Relaxed structures: Mg3Y3AgCuZn

One point defect at a time was put into Mg3Y3AgCuZn: Cu-on-Mg antisite; Mg-on-Y antisite. The perfect cell has 27 atoms. Its lattice was held, and the atoms relaxed.

Mg3Y3AgCuZn (P-6), relaxed in r2SCAN:
{"group": "P-6", "cell": {"a": 7.538, "c": 4.116}, "sites": [["Ag", "1d", "1/3", "2/3", 0.5], ["Cu", "1a", 0, 0, 0], ["Mg", "3k", 0.2392, 0.2378, 0.5], ["Y", "3j", 0.4103, 0.0045, 0], ["Zn", "1f", "2/3", "1/3", 0.5]]}

Mg3Y3AgCuZn (started in P-6), relaxed in PBEsol:
{"group": "P3", "cell": {"a": 7.452, "c": 4.083}, "sites": [["Ag", "1b", "1/3", "2/3", 0.5], ["Cu", "1a", 0, 0, 0.0001], ["Mg", "3d", 0.2408, 0.0011, 0.5], ["Y", "3d", 0.4097, 0.406, 0], ["Zn", "1c", "2/3", "1/3", 0.4999]]}

A neutral Cu-on-Mg antisite in Mg3Y3AgCuZn (P-6), 27-atom cell, relaxed in r2SCAN:
27
Lattice="7.5382 0 4.1157 -3.7691 6.5282 4.1157 -3.7691 -6.5282 4.1157" pbc="T T T"
Mg -0.892 -1.554 2.015
Mg 1.795 0.015 2.069
Mg -0.905 1.553 2.074
Y 1.634 2.764 4.029
Cu -3.757 -6.498 4.123
Y 4.443 0.031 4.132
Y -2.248 3.836 4.138
Y -2.161 -3.784 4.182
Y 1.427 -2.643 4.179
Cu -0.034 -0.055 4.163
Y -3.019 -0.017 4.176
Zn 0.012 -4.4 6.137
Ag -3.823 -2.181 6.149
Ag 3.768 -2.169 6.181
Cu -0.837 -1.582 6.163
Mg 1.774 0.027 6.164
Mg -0.879 1.536 6.167
Zn -3.77 2.175 6.194
Zn 3.774 2.176 6.189
Ag -0.001 4.357 6.192
Y 1.423 -2.645 8.146
Cu -0.041 -0.08 8.176
Y -2.998 -0.032 8.151
Y 1.549 2.632 8.244
Mg -0.888 -1.558 10.347
Mg 1.782 0.021 10.29
Mg -0.897 1.546 10.28

A neutral Cu-on-Mg antisite in Mg3Y3AgCuZn (P-6), 27-atom cell, relaxed in PBEsol:
27
Lattice="7.4523 0 4.0832 -3.7262 6.4539 4.0832 -3.7262 -6.4539 4.0832" pbc="T T T"
Mg -0.889 -1.544 2.001
Mg 1.788 0.014 2.053
Mg -0.899 1.548 2.06
Y 1.616 2.741 3.997
Cu -3.715 -6.424 4.09
Cu -0.031 -0.055 4.133
Y 4.395 0.029 4.098
Y -2.221 3.799 4.103
Y -2.138 -3.736 4.15
Y 1.411 -2.607 4.151
Y -2.974 -0.025 4.153
Zn 0.008 -4.34 6.086
Ag -3.771 -2.157 6.099
Ag 3.726 -2.143 6.133
Cu -0.851 -1.597 6.112
Mg 1.766 0.023 6.121
Mg -0.872 1.535 6.121
Zn 3.73 2.148 6.145
Zn -3.726 2.153 6.144
Ag -0.003 4.308 6.145
Y 1.407 -2.617 8.08
Cu -0.045 -0.084 8.11
Y -2.964 -0.042 8.08
Y 1.53 2.609 8.179
Mg 1.773 0.018 10.202
Mg -0.889 1.541 10.194
Mg -0.888 -1.549 10.264

A neutral Mg-on-Y antisite in Mg3Y3AgCuZn (P-6), 27-atom cell, relaxed in r2SCAN:
27
Lattice="7.5382 0 4.1157 -3.7691 6.5282 4.1157 -3.7691 -6.5282 4.1157" pbc="T T T"
Cu -0.009 -0.009 0.02
Mg -0.894 -1.575 2.113
Mg 1.798 -0.006 2.098
Mg -0.906 1.55 2.081
Y -2.219 -3.888 4.131
Mg 1.487 -2.65 4.114
Cu -0.025 0.037 4.118
Y 4.49 0.039 4.107
Y -3.106 0.051 4.138
Y 1.572 2.706 4.112
Y -2.283 3.862 4.113
Ag 3.741 -2.196 6.131
Mg -0.855 -1.577 6.122
Mg 1.805 -0.009 6.108
Zn 0.035 -4.353 6.161
Ag -3.769 -2.18 6.17
Mg -0.919 1.583 6.211
Zn -3.744 2.203 6.211
Zn 3.773 2.159 6.153
Ag -0.052 4.341 6.221
Y 1.541 -2.697 8.229
Cu 0.045 -0.054 8.209
Y -3.057 0.003 8.22
Y 1.575 2.633 8.222
Mg -0.913 1.567 10.222
Mg -0.899 -1.555 10.287
Mg 1.788 0.014 10.314

A neutral Mg-on-Y antisite in Mg3Y3AgCuZn (P-6), 27-atom cell, relaxed in PBEsol:
27
Lattice="7.4523 0 4.0832 -3.7262 6.4539 4.0832 -3.7262 -6.4539 4.0832" pbc="T T T"
Cu -0.007 -0.004 0.019
Mg -0.896 -1.564 2.089
Mg 1.79 -0.004 2.079
Mg -0.901 1.549 2.06
Y -2.2 -3.843 4.095
Mg 1.475 -2.617 4.083
Y -3.071 0.049 4.101
Cu -0.027 0.046 4.084
Y 4.441 0.039 4.076
Y 1.546 2.678 4.083
Y -2.25 3.818 4.087
Zn 0.029 -4.303 6.109
Ag -3.727 -2.154 6.118
Ag 3.699 -2.171 6.075
Mg -0.859 -1.567 6.075
Mg 1.796 -0.012 6.063
Zn 3.731 2.141 6.104
Mg -0.912 1.572 6.165
Zn -3.702 2.174 6.166
Ag -0.048 4.291 6.182
Cu 0.042 -0.055 8.147
Y 1.526 -2.663 8.157
Y -3.02 -0.007 8.159
Y 1.558 2.596 8.157
Mg -0.904 1.556 10.144
Mg -0.896 -1.551 10.212
Mg 1.784 0.007 10.232
